Crystal record: Zr4Pt4Si3Ge (Pm)

This crystal was built from ZrPtSi (Pnma) by replacing 25% of the Si by Ge in an ordered pattern.

Method
We optimised the atoms and lattice with plane-wave r2SCAN in VASP, keeping the symmetry. For comparison we relaxed it with the machine-learned potential PET-OMat-S.

Computing times, on virtual CPUs of a shared Intel Xeon server
Method | k-points | One run
r2SCAN (VASP) | 5×8×4 | not given
r2SCAN (GPAW) | 5×8×4 | 6.1 min on 8 CPUs
MGGAC (VASP) | 5×8×4 | not given
HSE06 (VASP) | 3×5×3 | not given
PET-OMat-S | n/a | under 1 s on 1 CPU
One run is the wall time to compute the 12-atom cell from scratch, at fixed geometry with those k-points, plus any analysis of its bands, orbitals and charges, which differs between methods.

Properties
Property | r2SCAN | PET-OMat-S
Formation energy (eV/atom) | −1.205 | −1.130
Volume per atom (Å³) | 16.56 | 16.75
Bulk modulus (GPa) | n/a | 176

It has no band gap in r2SCAN.

Stability
At 0 K, PET-OMat-S finds no imaginary vibration in a supercell of 48 atoms.

Structure
The crystal is monoclinic (Pm). Its primitive cell in POSCAR format:
Zr4Pt4Si3Ge
1.0
6.6503 0 0.0225
0 3.9296 0
0.026 0 7.6026
Ge Si Zr Pt
1 3 4 4
Direct
0.7594 0.25 0.3753
0.2376 0.75 0.6209
0.7368 0.75 0.8813
0.2629 0.25 0.1219
0.5239 0.25 0.6788
0.4736 0.75 0.3186
0.9766 0.75 0.1793
0.0252 0.25 0.8236
0.6397 0.25 0.0545
0.3518 0.75 0.9336
0.8594 0.75 0.5752
0.1531 0.25 0.437